Relaxed structures: Ir2Si

Hydrostatic pressure was applied to Ir2Si. The atoms and the lattice relaxed at each pressure.

Ir2Si (P63/mmc), unstable to distortion according to a learned potential, relaxed in LDA (SIESTA):
{"group": "P6_3/mmc", "cell": {"a": 4.14, "c": 5.393}, "sites": [["Ir", "2a", 0, 0, 0], ["Ir", "2c", "1/3", "2/3", 0.25], ["Si", "2d", "1/3", "2/3", 0.75]]}

Ir2Si (P63/mmc), at 5 GPa, relaxed in r2SCAN (VASP):
{"group": "P6_3/mmc", "cell": {"a": 4.144, "c": 5.423}, "sites": [["Ir", "2a", 0, 0, 0], ["Ir", "2c", "1/3", "2/3", 0.25], ["Si", "2d", "1/3", "2/3", 0.75]]}

Ir2Si (P63/mmc), at 5 GPa, relaxed in PBEsol (VASP):
{"group": "P6_3/mmc", "cell": {"a": 4.135, "c": 5.395}, "sites": [["Ir", "2a", 0, 0, 0], ["Ir", "2c", "1/3", "2/3", 0.25], ["Si", "2d", "1/3", "2/3", 0.75]]}

Ir2Si (P63/mmc), at 5 GPa, relaxed in LDA (SIESTA):
{"group": "P6_3/mmc", "cell": {"a": 4.122, "c": 5.362}, "sites": [["Ir", "2a", 0, 0, 0], ["Ir", "2c", "1/3", "2/3", 0.25], ["Si", "2d", "1/3", "2/3", 0.75]]}

Ir2Si (P63/mmc), at 10 GPa, relaxed in r2SCAN (VASP):
{"group": "P6_3/mmc", "cell": {"a": 4.127, "c": 5.387}, "sites": [["Ir", "2a", 0, 0, 0], ["Ir", "2c", "1/3", "2/3", 0.25], ["Si", "2d", "1/3", "2/3", 0.75]]}

Ir2Si (P63/mmc), at 10 GPa, relaxed in PBEsol (VASP):
{"group": "P6_3/mmc", "cell": {"a": 4.118, "c": 5.361}, "sites": [["Ir", "2a", 0, 0, 0], ["Ir", "2c", "1/3", "2/3", 0.25], ["Si", "2d", "1/3", "2/3", 0.75]]}

Ir2Si (P63/mmc), at 10 GPa, relaxed in LDA (SIESTA):
{"group": "P6_3/mmc", "cell": {"a": 4.105, "c": 5.327}, "sites": [["Ir", "2a", 0, 0, 0], ["Ir", "2c", "1/3", "2/3", 0.25], ["Si", "2d", "1/3", "2/3", 0.75]]}

Ir2Si (P63/mmc), at 20 GPa, relaxed in r2SCAN (VASP):
{"group": "P6_3/mmc", "cell": {"a": 4.096, "c": 5.326}, "sites": [["Ir", "2a", 0, 0, 0], ["Ir", "2c", "1/3", "2/3", 0.25], ["Si", "2d", "1/3", "2/3", 0.75]]}

Ir2Si (P63/mmc), at 20 GPa, relaxed in PBEsol (VASP):
{"group": "P6_3/mmc", "cell": {"a": 4.087, "c": 5.302}, "sites": [["Ir", "2a", 0, 0, 0], ["Ir", "2c", "1/3", "2/3", 0.25], ["Si", "2d", "1/3", "2/3", 0.75]]}

Ir2Si (P63/mmc), at 20 GPa, relaxed in LDA (SIESTA):
{"group": "P6_3/mmc", "cell": {"a": 4.074, "c": 5.271}, "sites": [["Ir", "2a", 0, 0, 0], ["Ir", "2c", "1/3", "2/3", 0.25], ["Si", "2d", "1/3", "2/3", 0.75]]}
